Relaxed structures: BaSrScTaO6

In BaSrScTaO6, one Sc atom in 4 was replaced by Hf or Pb. All runs used one cell of 40 atoms, in which the atoms and the lattice relaxed.

Hf substituting for Sc in BaSrScTaO6 (F-43m), 1 in 4, relaxed in PBEsol (GPAW):
{"group": "P-43m", "cell": {"a": 8.157}, "sites": [["Ba", "4e", 0.2522, 0.2522, 0.7478], ["Hf", "1a", 0, 0, 0], ["O", "6f", 0, 0, 0.2538], ["O", "6g", 0.2558, 0.5, 0.5], ["O", "12h", 0, 0.2439, 0.5], ["Sc", "3c", 0, 0.5, 0.5], ["Sr", "4e", 0.2551, 0.2551, 0.2551], ["Ta", "1b", 0.5, 0.5, 0.5], ["Ta", "3d", 0, 0, 0.5]]}

Pb substituting for Sc in BaSrScTaO6 (F-43m), 1 in 4, spin-polarized, relaxed in PBEsol (GPAW):
{"group": "P-43m", "cell": {"a": 8.23}, "sites": [["Ba", "4e", 0.2512, 0.2512, 0.7488], ["O", "6f", 0, 0, 0.2663], ["O", "6g", 0.2572, 0.5, 0.5], ["O", "12h", 0, 0.2447, 0.5], ["Pb", "1a", 0, 0, 0], ["Sc", "3c", 0, 0.5, 0.5], ["Sr", "4e", 0.2546, 0.2546, 0.2546], ["Ta", "1b", 0.5, 0.5, 0.5], ["Ta", "3d", 0, 0, 0.5]]}
